Crystal record: Sr2Ga3Al5 (P2)

The starting structure is that of SrAl4 (I4/mmm), with 3/8 of the Al replaced by Ga in one ordered arrangement.

The geometry is from PBEsol (GPAW, 450 eV cutoff) under symmetry constraints. Values from the machine-learned potential PET-OMat-S follow a separate relaxation.

Computing times, on virtual CPUs of a shared server
Method | k-points | One run
PBEsol (GPAW) | 6×5×6 | 4 min on 2 CPUs
r2SCAN (VASP) | 6×5×6 | not given
PET-OMat-S | n/a | under 1 s on 1 CPU
One run is the wall time to compute the 10-atom cell from scratch, at fixed geometry with those k-points, plus any analysis of its bands, orbitals and charges, which differs between methods.

The density of states is a broadened average over interpolated bands, and can be 20% or more from the value at the Fermi level itself. The k-mesh alone can make changes of about 3% in the density of states, so its trend here is hardly resolved.

{"space_group": "P2 (No. 3)", "abc_angstrom": [6.213, 6.23, 6.305], "angles": [90, 118.9, 90], "sites": [["Al", "1d", 0.5, 0.2527, 0.5], ["Al", "1b", 0, 0.7639, 0.5], ["Al", "1d", 0.5, 0.7461, 0.5], ["Al", "2e", 0.1097, 0.4993, 0.235], ["Ga", "1b", 0, 0.2394, 0.5], ["Ga", "2e", 0.6048, 0.9996, 0.2283], ["Sr", "1a", 0, 0.0004, 0], ["Sr", "1c", 0.5, 0.4996, 0]]}

Method | Formation energy (eV/atom) | Volume per atom (Å³) | Bulk modulus (GPa) | Density of states at E_F (states/eV per atom)
PBEsol | −0.311 | 21.37 | n/a | 0.24
PET-OMat-S | −0.314 | 21.99 | 52 | n/a

It has no band gap in PBEsol.

At 0 K, PET-OMat-S finds no imaginary vibration in a supercell of 80 atoms.